Relaxed structures: LiPS3

One point defect at a time was put into LiPS3: P-on-Li antisite; S-on-Li antisite. The perfect cell has 30 atoms. Its lattice was held, and the atoms relaxed.

A neutral P-on-Li antisite in LiPS3 (C2/m), 30-atom cell, relaxed in PBE (VASP):
30
Lattice="0 7.1692 0 7.4171 0 5.2896 2.2512 -3.5846 -10.842" pbc="T T T"
S 3.174 3.633 -9.144
P 4.517 0.012 -8.535
S 5.885 -1.593 -8.116
S 5.974 1.536 -8.146
P 1.708 3.597 -7.772
S 3.05 0.048 -7.162
S 8.126 -0.004 -5.986
S 2.226 3.613 -5.853
Li 3.828 -1.633 -5.331
Li 3.807 1.713 -5.34
S 5.516 3.58 -5.031
S 4.854 0.098 -3.622
P 6.311 3.532 -3.217
S 7.667 -2.048 -2.871
S 7.757 1.991 -2.901
S 1.987 1.714 -2.732
S 1.987 5.727 -2.732
P 3.374 0.128 -2.256
S 4.842 3.501 -1.589
S 3.789 0.086 -0.339
Li 5.695 1.601 -0.088
Li 0.166 1.713 -0.125
P 5.695 4.729 -0.088
Li 0.145 5.536 -0.134
S 7.601 0.086 0.164
S 1.747 3.613 0.388
S 6.548 3.501 1.414
P 8.016 0.128 2.081
P 5.079 3.532 3.042
S 6.536 0.098 3.446

A neutral S-on-Li antisite in LiPS3 (C2/m), 30-atom cell, spin-polarized, relaxed in PBE (VASP):
30
Lattice="0 7.1692 0 7.4171 0 5.2896 2.2512 -3.5846 -10.842" pbc="T T T"
S 3.187 3.645 -9.147
P 4.551 0.017 -8.475
S 6.003 1.579 -8.057
S 5.902 -1.603 -8.021
P 1.673 3.602 -7.831
S 3.038 0.06 -7.16
S 8.297 0.007 -6.024
S 2.117 3.623 -5.891
Li 3.678 -1.606 -5.269
Li 3.64 1.702 -5.25
S 5.345 3.592 -4.993
S 4.85 0.098 -3.608
P 6.313 3.557 -3.27
S 7.638 -2.006 -2.96
S 7.739 1.982 -2.996
S 1.987 1.738 -2.732
S 1.987 5.678 -2.732
P 3.365 0.111 -2.253
S 4.846 3.519 -1.61
S 3.775 0.068 -0.326
Li 0.333 1.702 -0.215
Li 0.295 5.564 -0.196
Li 5.695 1.507 -0.088
S 5.695 4.656 -0.088
S 7.615 0.068 0.151
S 1.857 3.623 0.426
S 6.544 3.519 1.435
P 8.026 0.111 2.078
P 5.078 3.557 3.095
S 6.54 0.098 3.433
